Crystal record: EuAl2Te4 (P4/nbm)

The starting structure is that of BaAl2Te4 (P4/nbm), with Ba replaced by Eu.

Method
VASP relaxed the atoms and the lattice in PBE+U, with PBE PAW potentials (Al, Te, Eu), a 520 eV cutoff, Gaussian smearing of 0.05 eV, U = 6 eV on Eu f and 3×3×4 k-points along the computed cell's own vectors. The spins are collinear and spin–orbit coupling is left out, so no moment has an orbital part. An atom's moment is the part within a sphere round it, so the atoms' moments needn't add up to the cell's. In a test, a search of spin orders like the one below ended with antiparallel spins for three in four known antiferromagnets, and with parallel ones for seven in eight ferromagnets.

Computing times, on virtual CPUs of a shared server
Method | k-points | Work | Runs | Total CPU time
PBE+U (VASP) | 3×3×4 | 1 cell of 14 atoms, relaxed | 6 | 6.9 h
A total includes any relaxation, mostly from another method's geometry, and further runs for band edges, spin states, other properties or references, whose cells and meshes can differ.

The PBE+U formation energy is against the pure elements, each relaxed by the same method. It includes the fitted corrections of Wang et al. (2021) that the Materials Project uses: −0.422 eV for each Te. In a test on known compounds, such values lay typically 0.05 eV per atom from measured enthalpies, and over 0.18 in one case of ten. It doesn't show whether the crystal is stable against other compounds.

Results
Net spin moment of the 14-atom cell: PBE+U gives 14.00 μB
Formation energy: PBE+U gives −1.076 eV/atom
Volume: PBE+U gives 33.58 Å³ per atom

In PBE+U the state given has parallel spins, and a gap at the computed k-points. Its spins started with sizes of 7 μB on Eu. The crystal was first relaxed from a start with parallel spins, and two other patterns of signs were then tried at that geometry. The first state is the one given. The nearest other had antiparallel spins that cancel, and lay within 1 meV per atom of Eu of it, above or below. So small a difference leaves the true order open. The relaxation kept the symmetry of the atoms and their starting spins. Any distortions of under 0.02 Å were then averaged out.

Structure
The crystal is tetragonal, P4/nbm (No. 125, origin choice 1), with a = 8.342 Å, c = 6.757 Å. These and the sites are of the conventional cell, and the computed one has 14 atoms.

Element | Site | Position | Spin moment in PBE+U (μB)
Al | 2d | 0, 1/2, 1/2 | 0.00
Al | 2c | 0, 1/2, 0 | 0.00
Te | 8m | 0.1739, 0.3261, 0.2482 | −0.01
Eu | 2a | 0, 0, 0 | 6.75